Relaxed structures: PtSTe

In PtSTe, a fraction x of the S atoms was replaced by Se. Every composition used one cell of 18 atoms with 6 of these sites, and the atoms and the lattice relaxed.

Pt6SeS5Te6 (P31m), relaxed in PBE+D3(BJ):
{"group": "P31m", "cell": {"a": 6.655, "c": 9.594}, "sites": [["Pt", "3c", 0, 0.3323, 0.4979], ["Pt", "3c", 0, 0.3379, 0.0034], ["S", "2b", "1/3", "2/3", 0.8888], ["S", "3c", 0, 0.6721, 0.1181], ["Se", "1a", 0, 0, 0.8769], ["Te", "1a", 0, 0, 0.344], ["Te", "2b", "1/3", "2/3", 0.3449], ["Te", "3c", 0, 0.6659, 0.6512]]}

Pt2SeSTe2 (P3m1), relaxed in r2SCAN+D3(BJ):
{"group": "P3m1", "cell": {"a": 3.862, "c": 10.068}, "sites": [["Pt", "1a", 0, 0, 0.0089], ["Pt", "1a", 0, 0, 0.4946], ["S", "1c", "2/3", "1/3", 0.1189], ["Se", "1b", "1/3", "2/3", 0.8884], ["Te", "1b", "1/3", "2/3", 0.3511], ["Te", "1c", "2/3", "1/3", 0.6383]]}

Pt2SeSTe2 (P3m1), relaxed in PBE+D3(BJ):
{"group": "P3m1", "cell": {"a": 3.875, "c": 9.669}, "sites": [["Pt", "1a", 0, 0, 0.0086], ["Pt", "1a", 0, 0, 0.4954], ["S", "1c", "2/3", "1/3", 0.1222], ["Se", "1b", "1/3", "2/3", 0.8831], ["Te", "1b", "1/3", "2/3", 0.3452], ["Te", "1c", "2/3", "1/3", 0.6455]]}

Pt6Se5STe6 (P31m), relaxed in PBE+D3(BJ):
{"group": "P31m", "cell": {"a": 6.764, "c": 9.783}, "sites": [["Pt", "3c", 0, 0.3281, 0.0025], ["Pt", "3c", 0, 0.3341, 0.499], ["S", "1a", 0, 0, 0.1144], ["Se", "2b", "1/3", "2/3", 0.126], ["Se", "3c", 0, 0.6616, 0.8787], ["Te", "1a", 0, 0, 0.6451], ["Te", "2b", "1/3", "2/3", 0.6459], ["Te", "3c", 0, 0.6671, 0.3521]]}

PtSeTe (P-3m1), relaxed in r2SCAN+D3(BJ):
{"group": "P-3m1", "cell": {"a": 3.904, "c": 10.223}, "sites": [["Pt", "1a", 0, 0, 0], ["Pt", "1b", 0, 0, 0.5], ["Se", "2d", "1/3", "2/3", 0.8813], ["Te", "2d", "1/3", "2/3", 0.3607]]}

PtSeTe (P-3m1), relaxed in PBE+D3(BJ):
{"group": "P-3m1", "cell": {"a": 3.921, "c": 9.814}, "sites": [["Pt", "1a", 0, 0, 0], ["Pt", "1b", 0, 0, 0.5], ["Se", "2d", "1/3", "2/3", 0.8767], ["Te", "2d", "1/3", "2/3", 0.3545]]}
